Relaxed structures: Ti2Nb3CN4

Biaxial strain was applied to Ti2Nb3CN4 in the (010) plane. Positive strain is tensile. Indices refer to the conventional cell of the ordered crystal (Immm). The atoms and the rest of the lattice relaxed, so that the only stress is the imposed one.

Ti2Nb3CN4 (Immm), -1.2% biaxial strain in the (010) plane, relaxed in PBEsol (VASP):
{"group": "Immm", "cell": {"a": 3.012, "b": 4.339, "c": 15.215}, "sites": [["C", "2a", 0, 0, 0], ["N", "4i", 0, 0, 0.1936], ["N", "4i", 0, 0, 0.3986], ["Nb", "2d", 0, 0.5, 0], ["Nb", "4j", 0, 0.5, 0.2035], ["Ti", "4j", 0, 0.5, 0.4035]]}

Ti2Nb3CN4 (Immm), +1.2% biaxial strain in the (010) plane, relaxed in PBEsol (VASP):
{"group": "Immm", "cell": {"a": 3.085, "b": 4.3, "c": 15.585}, "sites": [["C", "2a", 0, 0, 0], ["N", "4i", 0, 0, 0.1938], ["N", "4i", 0, 0, 0.3984], ["Nb", "2d", 0, 0.5, 0], ["Nb", "4j", 0, 0.5, 0.2041], ["Ti", "4j", 0, 0.5, 0.4047]]}

Ti2Nb3CN4 (Immm), +2.4% biaxial strain in the (010) plane, relaxed in PBEsol (VASP):
{"group": "Immm", "cell": {"a": 3.121, "b": 4.274, "c": 15.769}, "sites": [["C", "2a", 0, 0, 0], ["N", "4i", 0, 0, 0.1941], ["N", "4i", 0, 0, 0.3983], ["Nb", "2d", 0, 0.5, 0], ["Nb", "4j", 0, 0.5, 0.2042], ["Ti", "4j", 0, 0.5, 0.406]]}

Ti2Nb3CN4 (Immm), +2.4% biaxial strain in the (010) plane, other dimensions held, relaxed in PBEsol (VASP):
{"group": "Immm", "cell": {"a": 3.121, "b": 4.321, "c": 15.769}, "sites": [["C", "2a", 0, 0, 0], ["N", "4i", 0, 0, 0.1943], ["N", "4i", 0, 0, 0.3984], ["Nb", "2d", 0, 0.5, 0], ["Nb", "4j", 0, 0.5, 0.2041], ["Ti", "4j", 0, 0.5, 0.4054]]}
